Relaxed structures: SrMn7O12

Biaxial strain was applied to SrMn7O12 in the (001) plane. Positive strain is tensile. Indices refer to the conventional cell of the ordered crystal (Im-3). The atoms and the rest of the lattice relaxed, so that the only stress is the imposed one.

SrMn7O12 (Im-3), spin-polarized, relaxed in r2SCAN (VASP):
{"group": "Im-3", "cell": {"a": 7.402}, "sites": [["Mn", "6b", 0, 0, 0.5], ["Mn", "8c", 0.25, 0.25, 0.25], ["O", "24g", 0, 0.1803, 0.3115], ["Sr", "2a", 0, 0, 0]]}

SrMn7O12 (Im-3), -1% biaxial strain in the (001) plane, spin-polarized, relaxed in r2SCAN (VASP):
{"group": "Immm", "cell": {"a": 7.329, "b": 7.329, "c": 7.471}, "sites": [["Mn", "2b", 0, 0.5, 0.5], ["Mn", "2c", 0, 0, 0.5], ["Mn", "2d", 0, 0.5, 0], ["Mn", "8k", 0.25, 0.25, 0.25], ["O", "8l", 0, 0.3109, 0.1795], ["O", "8m", 0.1806, 0, 0.3117], ["O", "8n", 0.1886, 0.3184, 0.5], ["Sr", "2a", 0, 0, 0]]}

SrMn7O12 (Im-3), -1% biaxial strain in the (001) plane, spin-polarized, relaxed in PBEsol (VASP):
{"group": "Immm", "cell": {"a": 7.284, "b": 7.284, "c": 7.419}, "sites": [["Mn", "2b", 0, 0.5, 0.5], ["Mn", "2c", 0, 0, 0.5], ["Mn", "2d", 0, 0.5, 0], ["Mn", "8k", 0.25, 0.25, 0.25], ["O", "8l", 0, 0.3105, 0.1797], ["O", "8m", 0.1805, 0, 0.3111], ["O", "8n", 0.1891, 0.3184, 0.5], ["Sr", "2a", 0, 0, 0]]}

SrMn7O12 (Im-3), -2% biaxial strain in the (001) plane, spin-polarized, relaxed in r2SCAN (VASP):
{"group": "Immm", "cell": {"a": 7.255, "b": 7.255, "c": 7.55}, "sites": [["Mn", "2b", 0, 0.5, 0.5], ["Mn", "2c", 0, 0, 0.5], ["Mn", "2d", 0, 0.5, 0], ["Mn", "8k", 0.25, 0.25, 0.25], ["O", "8l", 0, 0.3103, 0.1787], ["O", "8m", 0.1808, 0, 0.3119], ["O", "8n", 0.1887, 0.3169, 0.5], ["Sr", "2a", 0, 0, 0]]}

SrMn7O12 (Im-3), -2% biaxial strain in the (001) plane, spin-polarized, relaxed in PBEsol (VASP):
{"group": "Immm", "cell": {"a": 7.211, "b": 7.211, "c": 7.483}, "sites": [["Mn", "2b", 0, 0.5, 0.5], ["Mn", "2c", 0, 0, 0.5], ["Mn", "2d", 0, 0.5, 0], ["Mn", "8k", 0.25, 0.25, 0.25], ["O", "8l", 0, 0.1808, 0.311], ["O", "8m", 0.1901, 0.5, 0.3209], ["O", "8n", 0.1832, 0.3106, 0], ["Sr", "2a", 0, 0, 0]]}

SrMn7O12 (Im-3), -3% biaxial strain in the (001) plane, spin-polarized, relaxed in r2SCAN (VASP):
{"group": "Immm", "cell": {"a": 7.18, "b": 7.18, "c": 7.632}, "sites": [["Mn", "2b", 0, 0.5, 0.5], ["Mn", "2c", 0, 0, 0.5], ["Mn", "2d", 0, 0.5, 0], ["Mn", "8k", 0.25, 0.25, 0.25], ["O", "8l", 0, 0.3097, 0.1778], ["O", "8m", 0.1808, 0, 0.3122], ["O", "8n", 0.1888, 0.3154, 0.5], ["Sr", "2a", 0, 0, 0]]}

SrMn7O12 (Im-3), -3% biaxial strain in the (001) plane, spin-polarized, relaxed in PBEsol (VASP):
{"group": "Immm", "cell": {"a": 7.137, "b": 7.137, "c": 7.546}, "sites": [["Mn", "2b", 0, 0.5, 0.5], ["Mn", "2c", 0, 0, 0.5], ["Mn", "2d", 0, 0.5, 0], ["Mn", "8k", 0.25, 0.25, 0.25], ["O", "8l", 0, 0.3094, 0.1785], ["O", "8m", 0.1808, 0, 0.3108], ["O", "8n", 0.1897, 0.3151, 0.5], ["Sr", "2a", 0, 0, 0]]}

SrMn7O12 (Im-3), -3% biaxial strain in the (001) plane, other dimensions held, spin-polarized, relaxed in r2SCAN (VASP):
{"group": "Immm", "cell": {"a": 7.18, "b": 7.18, "c": 7.403}, "sites": [["Mn", "2b", 0, 0.5, 0.5], ["Mn", "2c", 0, 0, 0.5], ["Mn", "2d", 0, 0.5, 0], ["Mn", "8k", 0.25, 0.25, 0.25], ["O", "8l", 0, 0.1814, 0.3111], ["O", "8m", 0.1897, 0.5, 0.3199], ["O", "8n", 0.1837, 0.3107, 0], ["Sr", "2a", 0, 0, 0]]}

SrMn7O12 (Im-3), -3% biaxial strain in the (001) plane, other dimensions held, spin-polarized, relaxed in PBEsol (VASP):
{"group": "Immm", "cell": {"a": 7.137, "b": 7.137, "c": 7.358}, "sites": [["Mn", "2b", 0, 0.5, 0.5], ["Mn", "2c", 0, 0, 0.5], ["Mn", "2d", 0, 0.5, 0], ["Mn", "8k", 0.25, 0.25, 0.25], ["O", "8l", 0, 0.182, 0.3095], ["O", "8m", 0.1907, 0.5, 0.3189], ["O", "8n", 0.1849, 0.3093, 0], ["Sr", "2a", 0, 0, 0]]}
